Relaxed structures from a DFT study of interstitial N in AlSb (F-43m)

They can include metastable forms and reference structures, such as a clean host or a free molecule. Learned potentials proposed many of the starting structures, and made any amorphous part.

A periodic cell (Al27NSb27, charge -3), relaxed in r2SCAN+rVV10:
55
Lattice="9.2372 0 -9.2372 0 9.2372 -9.2372 9.2372 9.2372 0" pbc="T T T"
Sb 13.848 13.879 -17.096
Sb 10.767 10.801 -16.915
Sb 16.917 16.95 -16.911
Al 12.298 9.219 -15.387
Al 14.963 12.79 -14.956
Al 12.744 15.007 -14.953
N 13.861 13.899 -13.852
Sb 10.756 7.732 -13.821
Sb 13.85 10.651 -13.847
Sb 7.722 10.768 -13.806
Sb 10.602 13.877 -13.84
Sb 17.105 13.876 -13.845
Sb 13.846 17.152 -13.841
Al 12.757 12.8 -12.746
Al 14.965 15.007 -12.732
Al 12.31 6.163 -12.306
Al 15.389 9.218 -12.295
Al 6.154 12.318 -12.29
Al 9.219 9.217 -12.141
Sb 7.522 7.545 -10.924
Sb 10.873 10.884 -10.875
Sb 13.825 7.731 -10.752
Sb 16.919 10.8 -10.765
Sb 10.766 16.95 -10.764
Sb 10.748 4.659 -10.742
Sb 4.635 10.765 -10.726
Sb 7.717 13.841 -10.733
Sb 13.847 13.875 -10.59
Al 9.221 0.015 -9.219
Al 6.154 3.08 -9.171
Al 3.051 6.178 -9.172
Al 9.218 6.331 -9.224
Al 6.298 9.215 -9.227
Al 12.141 9.216 -9.224
Al 9.222 12.152 -9.226
Sb 7.7 4.656 -7.697
Sb 4.621 7.726 -7.693
Sb 13.807 10.76 -7.725
Sb 10.733 13.836 -7.72
Sb 7.574 10.882 -7.573
Sb 10.91 7.556 -7.53
Al 9.221 9.215 -6.295
Al 6.161 0.09 -6.158
Al 0.051 6.184 -6.162
Al 12.291 12.312 -6.157
Al 9.178 3.084 -6.148
Al 6.135 6.158 -6.137
Sb 4.6 4.604 -4.604
Sb 7.69 7.723 -4.62
Sb 10.726 10.761 -4.636
Al 0.041 3.082 -3.053
Al 3.049 0.082 -3.049
Al 9.174 6.18 -3.049
Al 3.058 3.083 -0.031
Al 6.165 6.186 -0.042

A periodic cell (Al27NSb27, charge -1), relaxed in r2SCAN+rVV10:
55
Lattice="9.2372 0 -9.2372 0 9.2372 -9.2372 9.2372 9.2372 0" pbc="T T T"
Al 15.313 15.28 -18.344
Sb 17.01 16.976 -17.17
Sb 13.638 13.637 -16.989
Sb 10.383 10.467 -16.279
Al 18.428 15.487 -15.461
Al 15.518 18.428 -15.499
Al 15.334 12.316 -15.396
Al 12.31 15.341 -15.411
Al 12.357 9.197 -15.14
Sb 13.92 16.91 -13.969
Sb 16.903 13.901 -13.928
Sb 7.688 10.764 -13.827
Sb 10.767 7.606 -13.742
Sb 13.924 10.781 -13.722
Sb 10.801 13.933 -13.727
Al 18.421 12.376 -12.351
Al 12.377 18.425 -12.411
Al 9.241 9.23 -12.275
Al 6.173 12.307 -12.328
Al 15.394 15.406 -12.328
Al 12.325 6.115 -12.243
Al 15.444 9.212 -12.201
Al 12.334 12.327 -12.242
Al 9.197 15.421 -12.239
Sb 4.644 10.756 -10.877
Sb 10.725 4.632 -10.771
Sb 10.835 16.928 -10.838
Sb 7.666 7.711 -10.749
Sb 13.87 7.655 -10.711
Sb 10.781 10.773 -10.735
Sb 16.961 10.827 -10.744
Sb 7.655 13.848 -10.74
Sb 13.88 13.89 -10.724
Al 6.177 3.091 -9.197
Al 3.072 6.191 -9.213
Al 9.23 6.186 -9.224
Al 12.338 9.234 -9.205
Al 6.12 9.276 -9.236
Al 9.234 12.332 -9.217
N 1.814 10.713 -9.022
Sb 7.683 4.675 -7.665
Sb 10.773 7.709 -7.668
Sb 4.555 7.785 -7.663
Sb 7.68 10.789 -7.686
Sb 13.876 10.785 -7.665
Sb 10.775 13.88 -7.678
Al 6.115 6.221 -6.153
Al 3.078 3.092 -6.143
Al 9.229 9.26 -6.135
Al 9.177 3.256 -5.978
Sb 4.626 4.635 -4.606
Sb 7.692 7.711 -4.589
Sb 10.772 10.797 -4.598
Al 0.433 0.347 -0.194
Al 2.885 2.84 -0.178

A periodic cell (Al27NSb27, charge +1), relaxed in r2SCAN+rVV10:
55
Lattice="9.2372 0 -9.2372 0 9.2372 -9.2372 9.2372 9.2372 0" pbc="T T T"
Sb 14.109 13.958 -16.96
N 9.599 10.819 -16.901
Sb 16.916 16.974 -16.881
Sb 11.552 11.204 -16.532
Al 9.243 6.186 -15.395
Sb 10.869 13.183 -14.518
Sb 10.788 7.733 -13.868
Sb 7.511 10.655 -13.851
Sb 16.975 13.893 -13.823
Sb 13.66 16.825 -13.824
Sb 14.095 10.726 -13.749
Al 9.194 9.233 -12.351
Al 12.293 12.199 -12.435
Al 9.249 3.08 -12.3
Al 12.302 6.171 -12.321
Al 3.072 9.285 -12.252
Al 15.337 15.382 -12.336
Sb 13.678 13.878 -10.892
Sb 10.789 4.621 -10.766
Sb 7.681 7.668 -10.818
Sb 13.903 7.663 -10.8
Sb 10.776 10.725 -10.819
Sb 4.716 10.794 -10.777
Sb 16.933 10.816 -10.762
Sb 7.834 13.804 -10.821
Sb 10.796 17.263 -10.44
Al 15.228 12.322 -9.374
Al 9.199 6.132 -9.262
Al 12.324 9.191 -9.278
Al 6.331 15.461 -9.307
Al 3.072 6.201 -9.203
Al 6.241 9.244 -9.232
Al 9.343 12.292 -9.214
Al 9.091 0.355 -8.883
Sb 7.526 4.627 -7.842
Sb 4.704 7.699 -7.698
Sb 10.773 7.651 -7.747
Sb 7.777 10.772 -7.693
Sb 13.815 10.753 -7.729
Sb 10.801 13.882 -7.67
Al 8.728 2.697 -6.545
Al 12.288 6.034 -6.274
Al 3.095 3.071 -6.161
Al 6.165 6.116 -6.15
Al 9.332 9.238 -6.17
Al 15.203 9.113 -6.137
Al 6.269 12.31 -6.138
Al 3.333 9.146 -5.978
Sb 7.804 7.642 -4.671
Sb 4.602 4.633 -4.613
Sb 10.8 10.795 -4.596
Al 6.173 3.111 -3.117
Al 6.315 9.153 -3.012
Al 9.117 6.576 -2.672
Al 3.35 3.289 -0.108

A periodic cell (Al27NSb27, charge -2, atomic moments summing to 0.5 μB), relaxed in r2SCAN+rVV10:
55
Lattice="9.2372 0 -9.2372 0 9.2372 -9.2372 9.2372 9.2372 0" pbc="T T T"
Sb 13.852 13.86 -17.101
Sb 10.762 10.801 -16.919
Sb 16.917 16.952 -16.914
Al 9.274 6.196 -15.393
Al 12.284 9.216 -15.402
Al 12.739 15.007 -14.953
Al 14.953 12.805 -14.942
Sb 10.756 7.729 -13.82
Sb 13.847 10.619 -13.843
Sb 7.705 10.775 -13.82
Sb 10.593 13.861 -13.837
N 13.855 13.906 -13.844
Sb 17.11 13.86 -13.848
Sb 13.844 17.144 -13.839
Al 12.757 12.81 -12.745
Al 14.965 15.008 -12.727
Al 12.307 6.164 -12.302
Al 15.405 9.214 -12.278
Al 9.187 9.209 -12.185
Sb 7.522 7.519 -10.93
Sb 13.823 7.729 -10.751
Sb 10.812 10.834 -10.817
Sb 16.924 10.801 -10.761
Sb 7.692 13.871 -10.76
Sb 10.771 16.953 -10.769
Sb 10.75 4.656 -10.743
Sb 4.63 10.771 -10.739
Sb 13.841 13.861 -10.58
Al 15.394 6.196 -9.268
Al 6.268 9.206 -9.26
Al 9.225 0.012 -9.222
Al 6.161 3.077 -9.168
Al 3.058 6.195 -9.18
Al 9.22 6.32 -9.226
Al 12.177 9.21 -9.191
Al 9.22 12.289 -9.223
Sb 7.7 4.657 -7.697
Sb 4.626 7.728 -7.693
Sb 13.818 10.768 -7.709
Sb 10.759 13.869 -7.693
Sb 7.628 10.83 -7.627
Sb 10.915 7.525 -7.529
Al 9.254 9.207 -6.262
Al 6.159 0.078 -6.159
Al 9.174 3.081 -6.157
Al 6.142 6.163 -6.142
Al 12.3 12.317 -6.148
Sb 4.602 4.619 -4.606
Sb 7.693 7.725 -4.623
Sb 10.74 10.768 -4.629
Al 3.052 0.079 -3.05
Al 6.145 3.084 -3.064
Al 9.185 6.196 -3.057
Al 0.044 3.078 -3.048
Al 3.052 3.078 -0.035

A periodic cell (Al27NSb27, atomic moments summing to 0.5 μB), relaxed in r2SCAN+rVV10:
55
Lattice="9.2372 0 -9.2372 0 9.2372 -9.2372 9.2372 9.2372 0" pbc="T T T"
Sb 11.537 10.508 -17.262
Sb 13.924 13.893 -16.905
Sb 16.823 16.908 -16.871
N 9.553 10.68 -16.751
Al 12.254 15.325 -15.391
Al 18.472 15.413 -15.413
Sb 10.658 13.681 -14.02
Sb 10.786 7.753 -13.922
Sb 7.619 10.73 -13.865
Sb 13.954 10.797 -13.801
Sb 16.951 13.89 -13.842
Sb 13.716 16.893 -13.797
Al 9.24 9.267 -12.351
Al 12.274 12.322 -12.382
Al 6.224 12.349 -12.341
Al 9.339 15.386 -12.301
Al 15.364 15.409 -12.318
Al 3.03 9.257 -12.21
Sb 10.779 4.669 -10.822
Sb 7.724 7.698 -10.817
Sb 13.856 7.703 -10.785
Sb 4.747 10.778 -10.826
Sb 10.781 10.782 -10.793
Sb 16.915 10.842 -10.778
Sb 7.747 13.876 -10.779
Sb 13.759 13.901 -10.82
Sb 10.669 17.115 -10.567
Al 15.325 12.381 -9.29
Al 3.063 6.237 -9.221
Al 9.247 6.18 -9.246
Al 6.239 9.23 -9.228
Al 12.324 9.253 -9.243
Al 9.272 12.332 -9.234
Al 8.959 0.327 -8.841
Sb 7.714 4.6 -7.762
Sb 4.803 7.585 -7.691
Sb 10.795 7.701 -7.704
Sb 7.756 10.782 -7.685
Sb 13.859 10.795 -7.704
Sb 10.799 13.882 -7.688
Al 9.073 2.783 -6.406
Al 3.101 3.096 -6.153
Al 6.219 12.316 -6.153
Al 6.288 6.086 -6.117
Al 3.365 9.095 -6.073
Al 9.279 9.235 -6.135
Al 15.263 9.182 -6.094
Sb 4.644 4.636 -4.612
Sb 7.766 7.688 -4.582
Sb 10.807 10.795 -4.6
Al 0.011 3.088 -3.086
Al 3.079 6.207 -3.132
Al 6.222 9.214 -3.038
Al 3.291 3.257 -0.189
Al 6.175 6.164 -0.03

A periodic cell (Al27NSb27, charge +1), relaxed in r2SCAN+rVV10:
55
Lattice="9.2372 0 -9.2372 0 9.2372 -9.2372 9.2372 9.2372 0" pbc="T T T"
Sb 13.785 13.948 -16.99
Sb 10.794 10.802 -16.915
Sb 16.99 16.952 -16.926
Al 9.261 6.176 -15.366
Al 6.215 9.242 -15.394
Al 12.325 9.272 -15.369
Al 9.335 12.36 -15.327
Al 15.239 12.423 -15.342
Sb 16.899 13.892 -13.876
Sb 13.806 17.012 -13.906
Sb 10.801 7.718 -13.822
Sb 13.903 10.744 -13.825
Sb 7.711 10.828 -13.841
Sb 10.946 13.768 -13.736
Al 9.026 9.033 -12.383
Al 15.242 15.343 -12.4
Al 9.203 3.122 -12.325
Al 12.347 6.18 -12.301
Al 9.344 15.346 -12.311
Al 12.485 12.057 -12.037
Sb 14.023 7.663 -10.857
Sb 10.748 4.679 -10.806
Sb 7.462 7.618 -10.808
Sb 4.559 10.821 -10.789
N 12.005 10.788 -10.822
Sb 16.949 10.815 -10.76
Sb 7.728 13.845 -10.79
Sb 10.788 16.962 -10.766
Sb 13.864 13.869 -10.711
Sb 10.088 10.344 -10.322
Al 12.839 9.669 -9.646
Al 12.261 3.124 -9.255
Al 9.203 6.257 -9.316
Al 9.262 0.04 -9.232
Al 6.273 3.193 -9.185
Al 3.079 6.187 -9.226
Al 6.043 9.251 -9.243
Al 6.227 15.404 -9.221
Al 9.039 12.412 -8.975
Sb 10.727 8.081 -8.067
Sb 10.809 13.875 -7.665
Sb 7.833 4.702 -7.638
Sb 4.599 7.693 -7.649
Sb 7.463 10.818 -7.601
Sb 13.984 10.892 -7.615
Al 12.273 6.258 -6.213
Al 9.218 9.345 -6.237
Al 3.101 3.114 -6.117
Al 6.213 6.195 -6.146
Sb 7.861 7.664 -4.659
Sb 4.659 4.661 -4.609
Sb 10.746 10.83 -4.635
Al 6.32 9.22 -3.153
Al 6.142 3.086 -3.058
Al 12.272 9.28 -3.094

A periodic cell (Al27NSb27, atomic moments summing to 0.5 μB), relaxed in r2SCAN+rVV10:
55
Lattice="9.2372 0 -9.2372 0 9.2372 -9.2372 9.2372 9.2372 0" pbc="T T T"
Al 9.281 9.344 -18.395
Sb 13.88 13.839 -16.961
Sb 16.989 16.904 -16.972
Sb 10.649 10.949 -16.755
Al 12.283 9.34 -15.389
Al 12.294 15.33 -15.43
Sb 10.854 7.667 -13.866
N 7.741 12.016 -13.897
Sb 16.975 13.849 -13.851
Sb 13.795 16.811 -13.856
Sb 13.878 10.816 -13.838
Sb 10.801 13.932 -13.779
Sb 7.425 10.031 -13.53
Al 6.192 6.129 -12.304
Al 3.21 9.315 -12.32
Al 15.435 9.285 -12.305
Al 12.346 12.357 -12.3
Al 9.345 15.555 -12.248
Al 9.416 9.034 -12.128
Sb 4.86 10.948 -10.974
Sb 10.845 4.601 -10.762
Sb 13.891 7.741 -10.768
Sb 10.809 10.814 -10.755
Sb 16.965 10.82 -10.752
Sb 7.809 13.97 -10.756
Sb 7.745 7.58 -10.679
Sb 13.869 13.882 -10.732
Sb 10.871 17.109 -10.715
Al 6.211 9.317 -9.326
Al 6.202 3.122 -9.207
Al 9.32 6.097 -9.176
Al 3.112 6.234 -9.22
Al 12.354 9.266 -9.218
Al 3.118 12.251 -9.235
Al 9.265 12.356 -9.225
Sb 7.677 4.708 -7.671
Sb 10.814 7.721 -7.688
Sb 4.608 7.876 -7.747
Sb 7.739 10.8 -7.703
Sb 13.894 10.811 -7.673
Sb 10.827 13.889 -7.702
Al 15.258 9.024 -6.277
Al 6.139 6.325 -6.218
Al 6.187 12.328 -6.161
Al 3.119 3.122 -6.143
Al 0.03 6.153 -6.147
Al 9.279 9.271 -6.149
Al 8.984 3.308 -5.854
Sb 4.642 4.741 -4.687
Sb 7.736 7.749 -4.606
Sb 10.835 10.803 -4.616
Al 6.554 3.422 -3.438
Al 0.049 3.09 -3.068
Al 3.137 6.163 -3.048
Al 6.17 6.161 -0.016

A periodic cell (Al27NSb27, charge -1), relaxed in r2SCAN+rVV10:
55
Lattice="9.2372 0 -9.2372 0 9.2372 -9.2372 9.2372 9.2372 0" pbc="T T T"
Sb 10.75 10.753 -16.914
Sb 13.734 13.981 -16.931
Sb 16.89 16.933 -16.911
Al 12.298 9.238 -15.353
Al 9.191 12.279 -15.374
Al 15.277 12.423 -15.411
Al 18.428 15.393 -15.359
Sb 13.812 10.833 -13.863
Sb 10.744 7.698 -13.825
Sb 7.645 10.751 -13.825
Sb 10.79 13.763 -13.828
Sb 16.89 13.861 -13.817
Sb 13.782 16.927 -13.833
Al 12.322 6.193 -12.273
Al 9.195 9.228 -12.271
Al 6.091 12.259 -12.269
Al 12.301 12.275 -12.28
Al 15.345 15.406 -12.287
Al 9.245 3.169 -12.214
Al 9.247 15.158 -12.175
Sb 14.024 7.783 -10.958
Sb 10.701 16.895 -10.764
Sb 10.755 4.74 -10.677
Sb 7.651 7.692 -10.724
Sb 4.54 10.741 -10.715
Sb 10.768 10.745 -10.741
Sb 16.938 10.824 -10.735
Sb 7.618 13.746 -10.663
Sb 13.808 13.857 -10.745
Al 15.338 6.194 -9.255
Al 12.35 9.119 -9.302
Al 12.263 3.104 -9.201
Al 6.113 9.223 -9.179
Al 18.428 9.233 -9.219
Al 9.216 12.245 -9.17
Al 15.339 12.269 -9.245
Al 12.27 15.393 -9.199
Al 9.216 6.245 -9.086
Sb 7.644 4.524 -7.737
Sb 13.797 10.736 -7.716
Sb 7.58 10.83 -7.655
Sb 10.731 13.843 -7.663
Sb 4.596 7.66 -7.632
Sb 10.638 7.951 -7.585
Al 6.012 5.926 -6.181
Al 12.137 6.25 -6.159
Al 12.239 12.239 -6.157
Al 15.329 9.228 -6.137
Al 8.813 9.462 -5.758
Sb 8.069 6.982 -4.995
Sb 4.491 4.513 -4.561
N 7.579 8.949 -4.515
Sb 10.72 10.817 -4.528
Al 6.367 9.413 -3.293
Al 12.243 9.219 -3.048

A periodic cell (Al27NSb27, charge -1), relaxed in r2SCAN+rVV10:
55
Lattice="9.2372 0 -9.2372 0 9.2372 -9.2372 9.2372 9.2372 0" pbc="T T T"
Sb 10.726 10.848 -16.939
Sb 13.829 13.952 -16.876
Sb 16.934 16.95 -16.909
Al 12.266 9.292 -15.403
Al 6.251 9.305 -15.273
Al 9.117 12.254 -15.322
Al 15.352 12.397 -15.326
Sb 10.872 7.564 -13.945
Sb 13.829 10.781 -13.837
Sb 10.732 13.822 -13.847
Sb 16.898 13.935 -13.787
Sb 13.827 16.988 -13.823
Sb 7.939 10.556 -13.644
Al 6.274 12.203 -12.392
Al 15.373 9.233 -12.297
Al 12.18 12.186 -12.289
Al 18.452 12.335 -12.334
Al 15.274 15.406 -12.236
Al 9.779 7.953 -11.586
Sb 11.016 4.653 -11.122
Sb 13.831 7.677 -10.781
Sb 10.641 10.514 -10.843
Sb 16.923 10.797 -10.778
Sb 4.464 10.98 -10.807
Sb 7.673 13.825 -10.771
Sb 13.734 13.775 -10.783
Sb 10.732 16.944 -10.786
N 9.988 6.35 -10.691
Sb 7.296 7.9 -10.684
Al 9.199 12.186 -9.298
Al 12.255 15.378 -9.25
Al 9.223 0.015 -9.226
Al 12.221 3.264 -9.182
Al 15.402 6.175 -9.232
Al 8.994 6.511 -9.179
Al 12.293 9.23 -9.179
Al 5.894 9.48 -9.168
Al 15.358 12.322 -9.238
Sb 7.778 4.601 -7.799
Sb 10.736 13.764 -7.763
Sb 4.526 7.727 -7.706
Sb 13.907 10.718 -7.678
Sb 10.712 7.774 -7.577
Sb 7.615 10.833 -7.636
Al 6.249 6.194 -6.324
Al 12.342 12.295 -6.211
Al 9.23 15.33 -6.203
Al 12.253 6.213 -6.085
Al 9.184 9.304 -6.091
Sb 4.87 4.506 -4.825
Sb 7.664 7.696 -4.614
Sb 10.764 10.829 -4.623
Al 3.415 6.095 -3.371
Al 3.037 0.04 -3.055
Al 9.205 6.132 -3.076

A periodic cell (Al27NSb27, charge -1), relaxed in r2SCAN+rVV10:
55
Lattice="9.2372 0 -9.2372 0 9.2372 -9.2372 9.2372 9.2372 0" pbc="T T T"
Al 9.282 9.315 -18.411
Al 12.261 12.23 -18.39
Sb 16.997 16.867 -17.008
Sb 13.844 13.852 -16.943
Sb 10.596 10.907 -16.71
Al 15.377 18.263 -15.471
Al 12.301 9.318 -15.397
Al 12.308 15.374 -15.396
Sb 10.903 7.626 -13.88
N 7.774 12.035 -13.93
Sb 16.977 13.868 -13.854
Sb 13.883 10.817 -13.845
Sb 10.805 13.936 -13.799
Sb 13.814 16.863 -13.849
Sb 7.322 10.078 -13.407
Al 6.187 6.151 -12.303
Al 15.436 9.278 -12.307
Al 3.237 9.359 -12.283
Al 12.332 12.351 -12.308
Al 9.343 15.533 -12.252
Al 9.395 9.035 -12.249
Sb 4.745 11.059 -10.864
Sb 13.895 7.727 -10.766
Sb 10.802 10.77 -10.79
Sb 16.968 10.82 -10.754
Sb 7.798 13.938 -10.777
Sb 10.819 4.625 -10.724
Sb 7.736 7.64 -10.71
Sb 13.875 13.868 -10.744
Sb 10.882 17.101 -10.738
Al 6.177 9.367 -9.359
Al 9.28 12.339 -9.255
Al 6.165 15.359 -9.261
Al 6.2 3.115 -9.195
Al 3.12 6.226 -9.231
Al 9.279 6.154 -9.192
Al 12.364 9.271 -9.217
Sb 4.627 7.871 -7.767
Sb 7.686 4.72 -7.685
Sb 10.812 7.735 -7.684
Sb 7.733 10.814 -7.713
Sb 13.933 10.769 -7.651
Sb 10.848 13.859 -7.716
Al 0.056 6.143 -6.17
Al 6.141 6.311 -6.217
Al 6.186 12.348 -6.167
Al 3.15 3.105 -6.143
Al 9.279 9.292 -6.15
Al 9.004 3.289 -5.893
Sb 4.669 4.716 -4.67
Sb 7.742 7.749 -4.61
Sb 10.838 10.815 -4.604
Al 6.562 3.341 -3.442
Al 0.05 3.111 -3.062
Al 3.15 6.128 -3.038

A periodic cell (Al27NSb27, charge +1), relaxed in r2SCAN+rVV10:
55
Lattice="9.2372 0 -9.2372 0 9.2372 -9.2372 9.2372 9.2372 0" pbc="T T T"
Al 9.278 9.367 -18.383
Sb 13.905 13.823 -16.974
Sb 16.992 16.933 -16.939
Sb 10.693 10.984 -16.803
Al 12.293 15.302 -15.453
Al 12.27 9.366 -15.387
Sb 10.813 7.701 -13.873
N 7.721 12.031 -13.878
Sb 13.883 10.813 -13.837
Sb 16.968 13.842 -13.847
Sb 10.808 13.918 -13.778
Sb 13.778 16.786 -13.842
Sb 7.448 10.039 -13.561
Al 6.192 6.126 -12.302
Al 12.349 6.198 -12.289
Al 3.185 9.3 -12.333
Al 15.435 9.283 -12.306
Al 12.357 12.353 -12.301
Al 9.344 15.552 -12.249
Al 9.405 9.05 -12.062
Sb 4.955 10.863 -11.068
Sb 10.867 4.582 -10.779
Sb 13.892 7.744 -10.77
Sb 16.964 10.817 -10.756
Sb 7.737 7.551 -10.658
Sb 10.827 10.827 -10.735
Sb 13.867 13.885 -10.735
Sb 7.819 13.978 -10.725
Sb 10.854 17.11 -10.702
Al 6.224 9.299 -9.298
Al 3.184 12.261 -9.291
Al 6.196 3.117 -9.222
Al 9.345 6.067 -9.169
Al 3.115 6.243 -9.222
Al 15.411 6.19 -9.236
Al 12.352 9.251 -9.214
Al 9.274 12.357 -9.208
Sb 7.672 4.688 -7.677
Sb 10.816 7.708 -7.688
Sb 4.596 7.873 -7.725
Sb 7.747 10.793 -7.699
Sb 13.872 10.825 -7.689
Sb 10.823 13.912 -7.698
Al 15.191 9.036 -6.275
Al 6.145 6.324 -6.213
Al 6.194 12.316 -6.158
Al 3.099 3.123 -6.147
Al 0.017 6.15 -6.136
Al 9.278 9.258 -6.15
Al 8.975 3.305 -5.847
Sb 4.61 4.755 -4.699
Sb 7.737 7.741 -4.603
Sb 10.826 10.796 -4.622
Al 6.546 3.487 -3.435
Al 0.045 3.082 -3.071

A periodic cell (Al64NSb64, charge -1), relaxed in r2SCAN+rVV10:
129
Lattice="-12.3163 0 12.3163 0 12.3163 12.3163 -12.3163 12.3163 0" pbc="T T T"
Al -0.062 3.244 3.246
Al -9.178 12.255 3.304
Sb -4.611 4.616 4.611
Sb -7.701 7.706 4.606
Sb -13.883 13.851 4.643
Sb -10.787 10.678 4.703
Al -6.157 6.162 6.137
Al -9.238 9.179 6.212
Al -3.092 9.242 6.162
Al -12.316 12.305 6.164
Al -6.12 12.305 6.233
Al -15.405 15.379 6.163
Al -9.232 15.399 6.198
Al -12.328 18.519 6.217
Sb -7.695 4.625 7.674
Sb -10.794 7.663 7.715
Sb -4.624 7.689 7.699
Sb -7.693 10.748 7.725
Sb -13.866 10.767 7.698
Sb -16.929 13.831 7.662
Sb -10.779 13.843 7.711
Sb -13.87 16.928 7.704
Al -6.123 3.072 9.172
Al -9.239 6.148 9.232
Al -12.322 9.23 9.237
Al -0.013 9.24 9.237
Al -15.406 12.307 9.235
Al -9.231 12.306 9.248
Al -12.318 15.393 9.239
Al -15.409 18.462 9.249
Al -6.149 9.215 9.269
Al -3.046 12.305 9.279
Sb -10.806 4.649 10.728
Sb -19.959 13.843 10.65
Sb -13.873 7.699 10.772
Sb -7.702 7.665 10.789
Sb -4.595 10.746 10.792
Sb -16.956 10.777 10.774
Sb -10.777 10.765 10.781
Sb -13.863 13.852 10.774
Sb -7.686 13.852 10.778
Sb -16.957 16.915 10.772
Sb -10.773 16.938 10.771
Sb -13.873 20.009 10.766
Al -11.896 0.337 12.102
Al -9.439 2.828 12.103
Al -15.377 3.074 12.319
Al -18.465 6.172 12.307
Al -12.316 6.166 12.3
Al -15.413 9.241 12.306
Al -9.234 9.219 12.318
Al -21.564 9.259 12.307
Al -18.505 12.341 12.288
Al -12.321 12.309 12.313
Al -6.135 12.307 12.308
Al -15.408 15.388 12.314
Al -9.232 15.395 12.308
Al -18.591 18.336 12.34
Al -12.318 18.483 12.303
Al -15.391 21.517 12.375
N -22.84 13.792 12.504
Sb -13.725 23.178 13.619
Sb -7.685 10.768 13.844
Sb -16.954 13.852 13.85
Sb -10.776 13.854 13.846
Sb -20.215 16.72 13.775
Sb -13.86 16.937 13.843
Sb -7.687 16.94 13.841
Sb -17.004 19.924 13.816
Sb -10.782 20.027 13.845
Sb -13.861 4.648 13.855
Sb -16.958 7.729 13.866
Sb -10.78 7.689 13.859
Sb -20.066 10.842 13.856
Sb -13.867 10.772 13.853
Sb -4.594 13.843 13.853
Sb -23.463 13.544 14.494
Al -12.357 21.629 15.307
Al -15.272 24.586 15.279
Al -15.408 6.182 15.392
Al -12.321 9.233 15.392
Al -18.515 9.285 15.379
Al -15.411 12.315 15.39
Al -9.229 12.309 15.377
Al -18.531 15.383 15.367
Al -12.321 15.397 15.382
Al -6.142 15.392 15.375
Al -21.554 18.416 15.356
Al -15.414 18.47 15.383
Al -9.238 18.483 15.374
Al -18.453 21.526 15.369
Sb -16.866 23.091 16.842
Sb -13.861 7.706 16.946
Sb -16.949 10.784 16.942
Sb -10.777 10.779 16.919
Sb -13.862 13.854 16.92
Sb -7.692 13.86 16.91
Sb -16.967 16.918 16.902
Sb -10.77 16.936 16.915
Sb -20.013 19.981 16.883
Sb -13.853 20.043 16.872
Sb -19.948 13.864 17.036
Sb -23.071 17.021 17.035
Al -9.234 9.204 18.425
Al -6.107 12.298 18.386
Al -15.423 15.388 18.448
Al -12.324 18.498 18.424
Al -15.388 21.552 18.441
Al -12.314 12.322 18.467
Al -9.239 15.389 18.463
Al -18.477 18.47 18.456
Sb -13.878 16.96 19.943
Sb -19.969 23.066 19.907
Sb -13.858 10.782 20.006
Sb -10.778 13.859 20.008
Sb -20 16.948 20.034
Sb -23.085 20.042 20.034
Sb -16.934 20.016 19.986
Sb -16.898 13.853 20.06
Al -12.35 15.439 21.504
Al -15.395 18.477 21.527
Al -18.474 21.558 21.521
Al -21.493 24.592 21.464
Al -18.458 15.402 21.569
Al -21.546 18.491 21.564
Sb -23.041 23.069 23.001
Sb -13.836 13.892 23.076
Sb -16.913 16.947 23.1
Sb -20.003 20.037 23.095
